La2Au6Zn (P-3m1)

This crystal was derived from La2Au6Al (P-3m1) by replacing Al by Zn.

Method
Structure relaxed by r2SCAN in a DFT program. Relaxed separately: the hybrid HSE06, PBEsol and r2SCAN+rVV10+SOC.

Computing times, on virtual CPUs of a shared AMD EPYC server
Method | k-points | One run
r2SCAN | 6×6×5 | 43 s on 1 CPU
PBEsol | 6×6×5 | 29 s on 1 CPU
r2SCAN+rVV10+SOC | 6×6×5 | 42 s on 2 CPUs
HISS | 6×6×5 | 49 s on 8 CPUs
HSE06 | 6×6×5 | 40 s on 8 CPUs
One run is the wall time to compute the 9-atom cell from scratch, at fixed geometry with those k-points, plus any analysis of its bands, orbitals and charges, which differs between methods.

A machine-learned potential finds that this structure, once disturbed, distorts and gains at least 6 meV per atom. r2SCAN: This metal's shear constants change too much with the k-mesh or smearing to give. HSE06 tends to make a metal's bands too wide and its moments too large, so a GGA is often nearer to measurement. The density of states is a broadened average over interpolated bands, and can be 20% or more from the value at the Fermi level itself.

Structure
The crystal is trigonal, P-3m1 (No. 164), with a = 6.372 Å, c = 5.542 Å. Its sites are Zn 1a (0, 0, 0); La 2d (1/3, 2/3, 0.177); Au 6i (0.3587, 0.1794, 0.309).

Properties
Formation energy (eV/atom): r2SCAN gives −0.675, HSE06 gives −0.618, PBEsol gives −0.592, r2SCAN+rVV10+SOC gives −0.649
Volume per atom (Å³): r2SCAN gives 21.65, HSE06 gives 21.80, PBEsol gives 20.83, r2SCAN+rVV10+SOC gives 21.02
Bulk modulus (GPa): r2SCAN gives 95, HSE06 gives 90, PBEsol gives 106
Density of states at E_F (states/eV per atom): r2SCAN gives 0.39, HSE06 gives 0.36, PBEsol gives 0.45, r2SCAN+rVV10+SOC gives 0.42
Highest phonon at Γ (cm⁻¹): PBEsol gives 197

It has no band gap in r2SCAN. It has none in HISS or HSE06 either.

Stability
At 0 K, PBEsol finds no imaginary vibration at the zone centre, though the machine-learned potential PET-MAD-S 1.6 finds it unstable, with imaginary vibration in a supercell of 72 atoms (down to 28i cm⁻¹).